Ga4AlAsSb4 (R3m)

The starting structure is that of GaSb (F-43m), with 1/5 of the Sb replaced by As and 1/5 of the Ga replaced by Al in one ordered arrangement.

The geometry is from r2SCAN (our DFT code, 500 eV cutoff) under symmetry constraints. Values from PBEsol (our DFT code) and the machine-learned potential PET-MAD-S 1.6 follow a separate relaxation.

Computing times, on virtual CPUs of a shared AMD EPYC server
Method | k-points | One run
r2SCAN (our DFT code) | 8×8×8 | 1.9 min on 2 CPUs
r2SCAN (VASP) | 8×8×8 | not given
PBEsol (our DFT code) | 8×8×8 | 2.6 min on 1 CPU
OFR2 (VASP) | 8×8×8 | not given
LAK (VASP) | 8×8×8 | not given
HSE06 (our DFT code) | 8×8×8 | 1.8 min on 16 CPUs
PET-MAD-S 1.6 | n/a | under 1 s on 1 CPU
One run is the wall time to compute the 10-atom cell from scratch, at fixed geometry with those k-points, plus any analysis of its bands, orbitals and charges, which differs between methods.

The density of states is a broadened average over interpolated bands, and can be 20% or more from the value at the Fermi level itself.

Method | Formation energy (eV/atom) | Bulk modulus (GPa) | Density of states within 0.4 eV of E_F (states/eV per atom)
r2SCAN | −0.260 | n/a | 0.04
PBEsol | −0.138 | n/a | 0.05
PET-MAD-S 1.6 | −0.263 | 52 | n/a

At 0 K, PBEsol finds no imaginary vibration at the zone centre.

The crystal is trigonal, R3m (No. 160, hexagonal axes), with a = 4.283 Å, c = 52.433 Å. Its sites are Al 3a (0, 0, 0.4014); Ga 3a (0, 0, 0.9996), 3a (0, 0, 0.8032), 3a (0, 0, 0.1972), 3a (0, 0, 0.5984); As 3a (0, 0, 0.1503); Sb 3a (0, 0, 0.3504), 3a (0, 0, 0.7524), 3a (0, 0, 0.5479), 3a (0, 0, 0.9491).